Computed properties of Mg2CdZnSe2S2 (Cm)

Mg2CdZnSe2S2 was derived from Mg2CdZnO4 (C2/m; itself made from ZnO by substitution) by replacing O by S, then making a 4 + 4 superlattice of S and Se (001) planes (on the ordered crystal's own axes).

VASP relaxed the cell in r2SCAN, with PBE PAW potentials (Mg, S, Zn, Se, Cd), a 450 eV cutoff, Gaussian smearing of 0.02 eV. That geometry also served for the hybrid HSE06 (VASP).

Computing times, on virtual CPUs of a shared server
Method | k-points | One run
r2SCAN (VASP) | 7×7×2 | not given
r2SCAN (GPAW) | 7×7×2 | 22 min on 8 CPUs
GLLB-SC (GPAW) | 7×7×2 | 2.7 min on 6 CPUs
HSE06 (VASP) | 4×4×1 | not given
One run is the wall time to compute the 16-atom cell from scratch, at fixed geometry with those k-points, plus any analysis of its bands, orbitals and charges, which differs between methods.

A machine-learned potential finds that this structure, once disturbed, distorts and gains at least 30 meV per atom. The formation energy's elemental references include the S8 molecule.

Method | Band gap (eV) | Formation energy (eV/atom) | Volume per atom (Å³) | Harmonic-mean hole mass (m_e)
r2SCAN | 1.08 | −1.069 | 19.38 | 0.63
HSE06 | 1.46 | n/a | n/a | n/a

In r2SCAN the gap is nearly direct in this ordered cell; the valence edge is mainly Se p; the conduction edge is mainly Zn s, Cd s and Mg s. PBEsol in the program VASP disagrees on the band gap, giving 0.52 eV. Local-orbital PBE in the program GPAW disagrees on the band gap, giving 0.57 eV.

At 0 K, the machine-learned potential MACE-MPA-0+D3(BJ) finds it unstable, with imaginary vibration at the zone centre (down to 29i cm⁻¹).

data_Mg2CdZnSe2S2
_symmetry_space_group_name_H-M 'Cm'
_symmetry_Int_Tables_number 8
_cell_length_a 12.574
_cell_length_b 3.802
_cell_length_c 13.192
_cell_angle_alpha 90
_cell_angle_beta 100.45
_cell_angle_gamma 90
loop_
_atom_site_label
_atom_site_fract_x
_atom_site_fract_y
_atom_site_fract_z
Se1 0.88 0 0.813
S1 0.8729 0 0.302
Se2 0.3678 0 0.5632
S2 0.3727 0 0.0724
S3 0.6341 0 0.9395
Se3 0.6248 0 0.423
Se4 0.1235 0 0.6959
S4 0.1238 0 0.1881
Mg1 0.7454 0 0.6239
Mg2 0.747 0 0.1263
Mg3 0.2502 0 0.8874
Mg4 0.2573 0 0.3624
Zn1 0.504 0 0.759
Zn2 0.4974 0 0.2438
Cd1 0.0016 0 0.0059
Cd2 0.9975 0 0.4942